Crystal record: Pr3Fe3Ga4Al4 (Immm)

The starting structure is that of Dy3Rh3Ga8 (Immm), with Dy replaced by Pr, Rh replaced by Fe, and the Ga on one of its sites replaced by Al.

VASP relaxed the atoms and the lattice in PBE, with PBE PAW potentials (Al, Fe_pv, Ga_d, Pr_3), a 520 eV cutoff, Gaussian smearing of 0.1 eV and 6×3×2 k-points along the computed cell's own vectors. The spins are collinear and spin–orbit coupling is left out, so no moment has an orbital part. An atom's moment is the part within a sphere round it, so the atoms' moments needn't add up to the cell's. In a test, such moments on V to Ni lay typically 0.2 to 0.4 μB from measured ordered moments. In a test, a search of spin orders like the one below ended with antiparallel spins for three in four known antiferromagnets, and with parallel ones for seven in eight ferromagnets.

Computing times, on virtual CPUs of a shared Intel Xeon server
Method | k-points | Work | Runs | Total CPU time
PBE (VASP) | 6×3×2 | 1 cell of 28 atoms, relaxed | 11 | 26 h
A total includes any relaxation, mostly from another method's geometry, and further runs for band edges, spin states, other properties or references, whose cells and meshes can differ.

The 4f electrons of Pr are frozen in the core, as in Pr³⁺, so no computed moment includes theirs. By Hund's rules the free ion has 3.2 μB, from spin and orbit together, and a crystal's field can lower that. The PBE formation energy is against the pure elements, each relaxed by the same method, and has no fitted corrections. In a test on known compounds, such values lay typically 0.05 eV per atom from measured enthalpies, and over 0.18 in one case of ten. It doesn't show whether the crystal is stable against other compounds.

The crystal is orthorhombic (Immm). Its 28-atom cell in JSON:
{"lattice_angstrom": [[4.3427, 0.0, 0.0], [0.0, 9.4034, 0.0], [0.0, 0.0, 12.907]], "species": ["Al", "Al", "Al", "Al", "Al", "Al", "Al", "Al", "Fe", "Fe", "Fe", "Fe", "Fe", "Fe", "Ga", "Ga", "Ga", "Ga", "Ga", "Ga", "Ga", "Ga", "Pr", "Pr", "Pr", "Pr", "Pr", "Pr"], "fractional": [[0.0, 0.707, 0.3806], [0.0, 0.293, 0.6194], [0.0, 0.293, 0.3806], [0.0, 0.707, 0.6194], [0.5, 0.207, 0.8806], [0.5, 0.793, 0.1194], [0.5, 0.793, 0.8806], [0.5, 0.207, 0.1194], [0.5, 0.0, 0.0], [0.5, 0.3388, 0.5], [0.5, 0.6612, 0.5], [0.0, 0.5, 0.5], [0.0, 0.8388, 0.0], [0.0, 0.1612, 0.0], [0.5, 0.1448, 0.6491], [0.5, 0.8552, 0.3509], [0.5, 0.8552, 0.6491], [0.5, 0.1448, 0.3509], [0.0, 0.6448, 0.1491], [0.0, 0.3552, 0.8509], [0.0, 0.3552, 0.1491], [0.0, 0.6448, 0.8509], [0.0, 0.0, 0.5], [0.0, 0.0, 0.2077], [0.0, 0.0, 0.7923], [0.5, 0.5, 0.0], [0.5, 0.5, 0.7077], [0.5, 0.5, 0.2923]]}

Spin moments in μB, without the 4f electrons of Pr, in the same order of atoms:
PBE: 0.02 0.02 0.02 0.02 −0.02 −0.02 −0.02 −0.02 2.30 −2.25 −2.25 −2.30 2.25 2.25 0.01 0.01 0.01 0.01 −0.01 −0.01 −0.01 −0.01 0.02 −0.03 −0.03 −0.02 0.03 0.03

Net spin moment of the 28-atom cell, without the 4f electrons of Pr: PBE gives 0.00 μB
Formation energy: PBE gives −0.399 eV/atom
Volume: PBE gives 18.82 Å³ per atom

In PBE the state given has antiparallel spins that cancel, and no gap or one of under 0.1 eV. Its spins started with sizes of 3 μB on Fe. The cell was doubled to hold this order. The crystal was first relaxed from a start with parallel spins, and two other patterns of signs were then tried at that geometry. The lower lay 13 meV per atom of Fe below the first state, so it was relaxed in its turn and is the one given. The first had parallel spins, with a net moment of 12.42 μB for this cell. An order that wasn't tried may lie lower. The relaxation kept the symmetry of the atoms and their starting spins. Any distortions of under 0.02 Å were then averaged out.